Relaxed structures: AlPS4

Biaxial strain was applied to AlPS4 in the (001) plane. Positive strain is tensile. Indices refer to the conventional cell of the ordered crystal (P-42c). The atoms and the rest of the lattice relaxed, so that the only stress is the imposed one.

AlPS4 (P-42c), +0.8% biaxial strain in the (001) plane, relaxed in PBE+D3(BJ) (VASP) (doubtful):
{"group": "P-42c", "cell": {"a": 5.73, "c": 8.565}, "sites": [["Al", "2c", 0.5, 0.5, 0.25], ["P", "2d", 0, 0.5, 0.25], ["S", "8n", 0.2239, 0.2958, 0.3814]]}

AlPS4 (P-42c), +1.6% biaxial strain in the (001) plane, relaxed in PBE+D3(BJ) (VASP) (doubtful):
{"group": "P-42c", "cell": {"a": 5.775, "c": 8.471}, "sites": [["Al", "2c", 0.5, 0.5, 0.25], ["P", "2d", 0, 0.5, 0.25], ["S", "8n", 0.2238, 0.2977, 0.3822]]}

AlPS4 (P-42c), +2.4% biaxial strain in the (001) plane, relaxed in PBE+D3(BJ) (VASP) (doubtful):
{"group": "P-42c", "cell": {"a": 5.821, "c": 8.38}, "sites": [["Al", "2c", 0.5, 0.5, 0.25], ["P", "2d", 0, 0.5, 0.25], ["S", "8n", 0.2237, 0.2996, 0.3831]]}

AlPS4 (P-42c), +2.4% biaxial strain in the (001) plane, other dimensions held, relaxed in PBE+D3(BJ) (VASP) (doubtful):
{"group": "P-42c", "cell": {"a": 5.821, "c": 8.671}, "sites": [["Al", "2c", 0.5, 0.5, 0.25], ["P", "2d", 0, 0.5, 0.25], ["S", "8n", 0.2237, 0.3013, 0.3801]]}
